Relaxed structures: TaW3CN3

In TaW3CN3, every Ta atom was replaced by V or Nb. Each began in the structure of TaW3CN3, and the atoms and the lattice relaxed within its symmetry.

VW3CN3 (Cm), held on the lattice of TaW3CN3, relaxed in PBEsol (VASP):
{"group": "Cm", "cell": {"a": 13.19, "b": 3.039, "c": 5.287, "beta": 113.11}, "sites": [["C", "2a", 0.272, 0.5, 0.0963], ["N", "2a", 0.0066, 0, 0.6718], ["N", "2a", 0.0072, 0.5, 0.1773], ["N", "2a", 0.2626, 0, 0.5969], ["V", "2a", 0.4339, 0.5, 0.2646], ["W", "2a", 0.1716, 0.5, 0.3298], ["W", "2a", 0.1736, 0, 0.8448], ["W", "2a", 0.4225, 0, 0.7686]]}
